Relaxed structures: In2Se

The crystal structure of In2Se was changed from Pnnm to P-3m1, P63/mmc or C2/m. The composition was held, and the atoms and the lattice relaxed within each structure's symmetry.

In2Se (Pnnm), unstable to distortion according to a learned potential, relaxed in PBEsol (VASP):
{"group": "Pnnm", "cell": {"a": 11.271, "b": 15.224, "c": 3.83}, "sites": [["In", "4g", 0.096, 0.1122, 0], ["In", "4g", 0.101, 0.6251, 0.5], ["In", "4g", 0.1838, 0.4765, 0], ["In", "4g", 0.2499, 0.749, 0], ["Se", "4g", 0.0693, 0.3154, 0], ["Se", "4g", 0.1541, 0.9186, 0]]}

In2Se (P-3m1), relaxed in PBEsol (VASP):
{"group": "P-3m1", "cell": {"a": 4.042, "c": 5.56}, "sites": [["In", "2d", "1/3", "2/3", 0.3126], ["Se", "1a", 0, 0, 0]]}

In2Se (P63/mmc), relaxed in PBEsol (VASP):
{"group": "P6_3/mmc", "cell": {"a": 4.068, "c": 11.277}, "sites": [["In", "4f", "1/3", "2/3", 0.0933], ["Se", "2b", 0, 0, 0.25]]}

In2Se (C2/m), relaxed in PBEsol (VASP):
{"group": "C2/m", "cell": {"a": 11.875, "b": 4.348, "c": 7.962, "beta": 130.05}, "sites": [["In", "4i", 0.1099, 0, 0.4527], ["In", "4i", 0.194, 0, 0.1561], ["Se", "4i", 0.0716, 0.5, 0.842]]}
